Relaxed structures: Zr3AlCN

In Zr3AlCN, one Zr atom in 18 (next to 3 C) was replaced by Sn, Hf or Ta. All runs used one cell of 36 atoms, in which the atoms and the lattice relaxed.

Zr3AlCN (P-3m1), relaxed in HSE06:
{"group": "P-3m1", "cell": {"a": 3.28, "c": 19.687}, "sites": [["Al", "2c", 0, 0, 0.2466], ["C", "2d", "1/3", "2/3", 0.5718], ["N", "2d", "1/3", "2/3", 0.9345], ["Zr", "1a", 0, 0, 0], ["Zr", "1b", 0, 0, 0.5], ["Zr", "2d", "1/3", "2/3", 0.1301], ["Zr", "2d", "1/3", "2/3", 0.368]]}

Zr3AlCN (P-3m1), relaxed in HSEsol:
{"group": "P-3m1", "cell": {"a": 3.261, "c": 19.588}, "sites": [["Al", "2c", 0, 0, 0.2466], ["C", "2d", "1/3", "2/3", 0.5717], ["N", "2d", "1/3", "2/3", 0.9344], ["Zr", "1a", 0, 0, 0], ["Zr", "1b", 0, 0, 0.5], ["Zr", "2d", "1/3", "2/3", 0.1299], ["Zr", "2d", "1/3", "2/3", 0.3679]]}

Sn substituting for Zr (next to 3 C) in Zr3AlCN (P-3m1), 1 in 18, relaxed in r2SCAN:
{"group": "P31m", "cell": {"a": 5.672, "c": 19.914}, "sites": [["Al", "3c", 0, 0.6504, 0.2447], ["Al", "3c", 0, 0.6665, 0.753], ["C", "1a", 0, 0, 0.5706], ["C", "2b", "1/3", "2/3", 0.5723], ["C", "3c", 0, 0.3419, 0.4301], ["N", "1a", 0, 0, 0.9344], ["N", "2b", "1/3", "2/3", 0.9344], ["N", "3c", 0, 0.3341, 0.0648], ["Sn", "1a", 0, 0, 0.3594], ["Zr", "1a", 0, 0, 0.132], ["Zr", "2b", "1/3", "2/3", 0.1309], ["Zr", "2b", "1/3", "2/3", 0.37], ["Zr", "3c", 0, 0.3334, 0.869], ["Zr", "3c", 0, 0.3337, 0.6335], ["Zr", "3c", 0, 0.667, 0.9993], ["Zr", "3c", 0, 0.6687, 0.5016]]}

Sn substituting for Zr (next to 3 C) in Zr3AlCN (P-3m1), 1 in 18, relaxed in PBEsol:
{"group": "P31m", "cell": {"a": 5.631, "c": 19.78}, "sites": [["Al", "3c", 0, 0.6484, 0.2446], ["Al", "3c", 0, 0.666, 0.753], ["C", "1a", 0, 0, 0.5707], ["C", "2b", "1/3", "2/3", 0.5724], ["C", "3c", 0, 0.342, 0.4305], ["N", "1a", 0, 0, 0.9335], ["N", "2b", "1/3", "2/3", 0.9334], ["N", "3c", 0, 0.3339, 0.0657], ["Sn", "1a", 0, 0, 0.3598], ["Zr", "1a", 0, 0, 0.1308], ["Zr", "2b", "1/3", "2/3", 0.1298], ["Zr", "2b", "1/3", "2/3", 0.3702], ["Zr", "3c", 0, 0.3333, 0.8699], ["Zr", "3c", 0, 0.3336, 0.6333], ["Zr", "3c", 0, 0.6669, 0.9994], ["Zr", "3c", 0, 0.6686, 0.5015]]}

Sn substituting for Zr (next to 3 C) in Zr3AlCN (P-3m1), 1 in 18, relaxed in HSE06:
{"group": "P31m", "cell": {"a": 5.651, "c": 19.837}, "sites": [["Al", "3c", 0, 0.6552, 0.2445], ["Al", "3c", 0, 0.6663, 0.7532], ["C", "1a", 0, 0, 0.5706], ["C", "2b", "1/3", "2/3", 0.5723], ["C", "3c", 0, 0.3419, 0.4301], ["N", "1a", 0, 0, 0.9345], ["N", "2b", "1/3", "2/3", 0.9345], ["N", "3c", 0, 0.3346, 0.0647], ["Sn", "1a", 0, 0, 0.3612], ["Zr", "1a", 0, 0, 0.1313], ["Zr", "2b", "1/3", "2/3", 0.1306], ["Zr", "2b", "1/3", "2/3", 0.3701], ["Zr", "3c", 0, 0.3335, 0.8694], ["Zr", "3c", 0, 0.3336, 0.6332], ["Zr", "3c", 0, 0.6668, 0.9993], ["Zr", "3c", 0, 0.6687, 0.5016]]}

Sn substituting for Zr (next to 3 C) in Zr3AlCN (P-3m1), 1 in 18, relaxed in HSEsol:
{"group": "P31m", "cell": {"a": 5.618, "c": 19.729}, "sites": [["Al", "3c", 0, 0.6564, 0.2445], ["Al", "3c", 0, 0.6662, 0.7532], ["C", "1a", 0, 0, 0.5705], ["C", "2b", "1/3", "2/3", 0.5722], ["C", "3c", 0, 0.3418, 0.4299], ["N", "1a", 0, 0, 0.9345], ["N", "2b", "1/3", "2/3", 0.9344], ["N", "3c", 0, 0.3347, 0.0649], ["Sn", "1a", 0, 0, 0.3617], ["Zr", "1a", 0, 0, 0.1309], ["Zr", "2b", "1/3", "2/3", 0.1305], ["Zr", "2b", "1/3", "2/3", 0.3698], ["Zr", "3c", 0, 0.3335, 0.8697], ["Zr", "3c", 0, 0.3336, 0.6332], ["Zr", "3c", 0, 0.6667, 0.9994], ["Zr", "3c", 0, 0.6686, 0.5015]]}

Hf substituting for Zr (next to 3 C) in Zr3AlCN (P-3m1), 1 in 18, relaxed in r2SCAN:
{"group": "P31m", "cell": {"a": 5.696, "c": 19.75}, "sites": [["Al", "3c", 0, 0.6671, 0.7531], ["Al", "3c", 0, 0.6761, 0.2473], ["C", "1a", 0, 0, 0.5714], ["C", "2b", "1/3", "2/3", 0.5713], ["C", "3c", 0, 0.3316, 0.4274], ["Hf", "1a", 0, 0, 0.3688], ["N", "1a", 0, 0, 0.9345], ["N", "2b", "1/3", "2/3", 0.9346], ["N", "3c", 0, 0.3341, 0.066], ["Zr", "1a", 0, 0, 0.13], ["Zr", "2b", "1/3", "2/3", 0.1319], ["Zr", "2b", "1/3", "2/3", 0.3667], ["Zr", "3c", 0, 0.3332, 0.6322], ["Zr", "3c", 0, 0.3334, 0.8694], ["Zr", "3c", 0, 0.666, 0.0003], ["Zr", "3c", 0, 0.6663, 0.4997]]}

Hf substituting for Zr (next to 3 C) in Zr3AlCN (P-3m1), 1 in 18, relaxed in PBEsol:
{"group": "P31m", "cell": {"a": 5.654, "c": 19.621}, "sites": [["Al", "3c", 0, 0.6669, 0.753], ["Al", "3c", 0, 0.6735, 0.2473], ["C", "1a", 0, 0, 0.5712], ["C", "2b", "1/3", "2/3", 0.5712], ["C", "3c", 0, 0.3318, 0.4278], ["Hf", "1a", 0, 0, 0.3689], ["N", "1a", 0, 0, 0.9336], ["N", "2b", "1/3", "2/3", 0.9337], ["N", "3c", 0, 0.334, 0.0668], ["Zr", "1a", 0, 0, 0.1293], ["Zr", "2b", "1/3", "2/3", 0.1307], ["Zr", "2b", "1/3", "2/3", 0.3672], ["Zr", "3c", 0, 0.3332, 0.6319], ["Zr", "3c", 0, 0.3334, 0.8703], ["Zr", "3c", 0, 0.6662, 0.0002], ["Zr", "3c", 0, 0.6663, 0.4997]]}

Hf substituting for Zr (next to 3 C) in Zr3AlCN (P-3m1), 1 in 18, relaxed in HSE06:
{"group": "P31m", "cell": {"a": 5.677, "c": 19.677}, "sites": [["Al", "3c", 0, 0.6669, 0.7533], ["Al", "3c", 0, 0.6721, 0.2469], ["C", "1a", 0, 0, 0.5715], ["C", "2b", "1/3", "2/3", 0.5714], ["C", "3c", 0, 0.3322, 0.4277], ["Hf", "1a", 0, 0, 0.3687], ["N", "1a", 0, 0, 0.9346], ["N", "2b", "1/3", "2/3", 0.9346], ["N", "3c", 0, 0.3338, 0.0658], ["Zr", "1a", 0, 0, 0.1298], ["Zr", "2b", "1/3", "2/3", 0.131], ["Zr", "2b", "1/3", "2/3", 0.3675], ["Zr", "3c", 0, 0.3332, 0.6319], ["Zr", "3c", 0, 0.3334, 0.8699], ["Zr", "3c", 0, 0.6662, 0.0002], ["Zr", "3c", 0, 0.6664, 0.4998]]}

Hf substituting for Zr (next to 3 C) in Zr3AlCN (P-3m1), 1 in 18, relaxed in HSEsol:
{"group": "P31m", "cell": {"a": 5.644, "c": 19.579}, "sites": [["Al", "3c", 0, 0.6668, 0.7533], ["Al", "3c", 0, 0.6721, 0.2469], ["C", "1a", 0, 0, 0.5714], ["C", "2b", "1/3", "2/3", 0.5714], ["C", "3c", 0, 0.332, 0.4277], ["Hf", "1a", 0, 0, 0.3687], ["N", "1a", 0, 0, 0.9346], ["N", "2b", "1/3", "2/3", 0.9346], ["N", "3c", 0, 0.3338, 0.0659], ["Zr", "1a", 0, 0, 0.1295], ["Zr", "2b", "1/3", "2/3", 0.1307], ["Zr", "2b", "1/3", "2/3", 0.3674], ["Zr", "3c", 0, 0.3332, 0.6319], ["Zr", "3c", 0, 0.3334, 0.8702], ["Zr", "3c", 0, 0.6662, 0.0002], ["Zr", "3c", 0, 0.6664, 0.4998]]}

Ta substituting for Zr (next to 3 C) in Zr3AlCN (P-3m1), 1 in 18, relaxed in r2SCAN:
{"group": "P31m", "cell": {"a": 5.681, "c": 19.667}, "sites": [["Al", "3c", 0, 0.6685, 0.7528], ["Al", "3c", 0, 0.6943, 0.2496], ["C", "1a", 0, 0, 0.5702], ["C", "2b", "1/3", "2/3", 0.5701], ["C", "3c", 0, 0.3259, 0.4254], ["N", "1a", 0, 0, 0.935], ["N", "2b", "1/3", "2/3", 0.9352], ["N", "3c", 0, 0.3358, 0.0674], ["Ta", "1a", 0, 0, 0.3711], ["Zr", "1a", 0, 0, 0.1294], ["Zr", "2b", "1/3", "2/3", 0.1351], ["Zr", "2b", "1/3", "2/3", 0.3639], ["Zr", "3c", 0, 0.3329, 0.6312], ["Zr", "3c", 0, 0.3336, 0.8695], ["Zr", "3c", 0, 0.6647, 0.498], ["Zr", "3c", 0, 0.6647, 0.0014]]}

Ta substituting for Zr (next to 3 C) in Zr3AlCN (P-3m1), 1 in 18, relaxed in PBEsol:
{"group": "P31m", "cell": {"a": 5.639, "c": 19.538}, "sites": [["Al", "3c", 0, 0.668, 0.7526], ["Al", "3c", 0, 0.6905, 0.2496], ["C", "1a", 0, 0, 0.57], ["C", "2b", "1/3", "2/3", 0.5699], ["C", "3c", 0, 0.3265, 0.4258], ["N", "1a", 0, 0, 0.9341], ["N", "2b", "1/3", "2/3", 0.9343], ["N", "3c", 0, 0.3357, 0.0682], ["Ta", "1a", 0, 0, 0.3711], ["Zr", "1a", 0, 0, 0.129], ["Zr", "2b", "1/3", "2/3", 0.1339], ["Zr", "2b", "1/3", "2/3", 0.3645], ["Zr", "3c", 0, 0.3329, 0.6309], ["Zr", "3c", 0, 0.3336, 0.8704], ["Zr", "3c", 0, 0.6648, 0.4981], ["Zr", "3c", 0, 0.6651, 0.0013]]}

Ta substituting for Zr (next to 3 C) in Zr3AlCN (P-3m1), 1 in 18, relaxed in HSE06:
{"group": "P31m", "cell": {"a": 5.661, "c": 19.585}, "sites": [["Al", "3c", 0, 0.6683, 0.7531], ["Al", "3c", 0, 0.6901, 0.2494], ["C", "1a", 0, 0, 0.5704], ["C", "2b", "1/3", "2/3", 0.5702], ["C", "3c", 0, 0.3262, 0.4258], ["N", "1a", 0, 0, 0.935], ["N", "2b", "1/3", "2/3", 0.9352], ["N", "3c", 0, 0.3354, 0.0671], ["Ta", "1a", 0, 0, 0.3711], ["Zr", "1a", 0, 0, 0.1291], ["Zr", "2b", "1/3", "2/3", 0.1342], ["Zr", "2b", "1/3", "2/3", 0.3645], ["Zr", "3c", 0, 0.333, 0.6307], ["Zr", "3c", 0, 0.3335, 0.87], ["Zr", "3c", 0, 0.6647, 0.498], ["Zr", "3c", 0, 0.665, 0.0013]]}

Ta substituting for Zr (next to 3 C) in Zr3AlCN (P-3m1), 1 in 18, relaxed in HSEsol:
{"group": "P31m", "cell": {"a": 5.63, "c": 19.485}, "sites": [["Al", "3c", 0, 0.6683, 0.7531], ["Al", "3c", 0, 0.6896, 0.2493], ["C", "1a", 0, 0, 0.5703], ["C", "2b", "1/3", "2/3", 0.5702], ["C", "3c", 0, 0.3263, 0.4258], ["N", "1a", 0, 0, 0.9349], ["N", "2b", "1/3", "2/3", 0.9351], ["N", "3c", 0, 0.3354, 0.0673], ["Ta", "1a", 0, 0, 0.371], ["Zr", "1a", 0, 0, 0.129], ["Zr", "2b", "1/3", "2/3", 0.1339], ["Zr", "2b", "1/3", "2/3", 0.3645], ["Zr", "3c", 0, 0.3329, 0.6308], ["Zr", "3c", 0, 0.3335, 0.8702], ["Zr", "3c", 0, 0.6647, 0.498], ["Zr", "3c", 0, 0.6651, 0.0013]]}
